Relaxed structures: Ti4Ru5Al

In Ti4Ru5Al, every Ru atom was replaced by Co, Mo or Pt. Each began in the structure of Ti4Ru5Al, and the atoms and the lattice relaxed within its symmetry.

Ti4Ru5Al (P4/mmm), relaxed in PBEsol (VASP):
{"group": "P4/mmm", "cell": {"a": 3.036, "c": 15.108}, "sites": [["Al", "1b", 0, 0, 0.5], ["Ru", "1c", 0.5, 0.5, 0], ["Ru", "2h", 0.5, 0.5, 0.2006], ["Ru", "2h", 0.5, 0.5, 0.4007], ["Ti", "2g", 0, 0, 0.1019], ["Ti", "2g", 0, 0, 0.3057]]}

Ti4Co5Al (P4/mmm), spin-polarized, relaxed in PBEsol (VASP):
{"group": "P4/mmm", "cell": {"a": 2.911, "c": 14.602}, "sites": [["Al", "1b", 0, 0, 0.5], ["Co", "1c", 0.5, 0.5, 0], ["Co", "2h", 0.5, 0.5, 0.2062], ["Co", "2h", 0.5, 0.5, 0.4021], ["Ti", "2g", 0, 0, 0.1018], ["Ti", "2g", 0, 0, 0.3061]]}

Ti4Pt5Al (P4/mmm), held on the lattice of Ti4Ru5Al, relaxed in PBEsol (VASP):
{"group": "P4/mmm", "cell": {"a": 3.036, "c": 15.108}, "sites": [["Al", "1b", 0, 0, 0.5], ["Pt", "1c", 0.5, 0.5, 0], ["Pt", "2h", 0.5, 0.5, 0.2026], ["Pt", "2h", 0.5, 0.5, 0.4062], ["Ti", "2g", 0, 0, 0.102], ["Ti", "2g", 0, 0, 0.3033]]}
